Monoclinic AgGe2As3 from first principles

The starting structure is a calculated one from the Alexandria database (agm005892760).

r2SCAN: meta-GGA DFT (our DFT code), gave the structure
PBEsol: plane-wave DFT (our DFT code), relaxed for itself
MACE-MPA-0: machine-learned potential, relaxed for itself

Computing times, on virtual CPUs of a shared AMD EPYC server
Method | k-points | One run
r2SCAN (our DFT code) | 4×4×4 | 93 s on 2 CPUs
PBEsol (our DFT code) | 4×4×4 | 1.7 min on 1 CPU
r2SCAN-L (VASP) | 4×4×4 | not given
r2SCAN+D3(BJ)-ATM+SOC (our DFT code) | 4×4×4 | 2.4 min on 4 CPUs
HSE06 (our DFT code) | 3×3×3 | 2 min on 2 CPUs
MACE-MPA-0 | n/a | under 1 s on 1 CPU
One run is the wall time to compute the 12-atom cell from scratch, at fixed geometry with those k-points, plus any analysis of its bands, orbitals and charges, which differs between methods. Semilocal runs correct the energies, forces and stresses of HSE06 (our DFT code) for a coarse k-mesh, and a single run's time leaves them out.

Monoclinic, Cc (No. 9), with a = 7.021 Å, b = 12.297 Å, c = 6.984 Å, β = 108.0°
Ge 4a (0.496, 0.2444, 0.001), 4a (0.020, 0.4156, 0.004)
As 4a (0.384, 0.0776, 0.130), 4a (0.378, 0.4059, 0.124), 4a (0.373, 0.2453, 0.622)
Ag 4a (0.001, 0.0803, 0.004)

Ag has 4 As at 2.53 to 2.56 Å; Ge has 4 As at 2.40 to 2.52 Å.

At 0 K, PBEsol finds no imaginary vibration at the zone centre.

Property | Method and value
Formation energy (eV/atom) | r2SCAN gives 0.017, PBEsol gives 0.059, MACE-MPA-0 gives 0.026
Volume per atom (Å³) | r2SCAN gives 23.90, PBEsol gives 23.63, MACE-MPA-0 gives 24.52
Bulk modulus (GPa) | PBEsol gives 65, MACE-MPA-0 gives 49
Shear modulus (GPa) | PBEsol gives 25, MACE-MPA-0 gives 13
Debye temperature from elasticity (K) | PBEsol gives 246, MACE-MPA-0 gives 176
Highest TO phonon at Γ (cm⁻¹) | PBEsol gives 269, MACE-MPA-0 gives 238

It has no band gap in r2SCAN.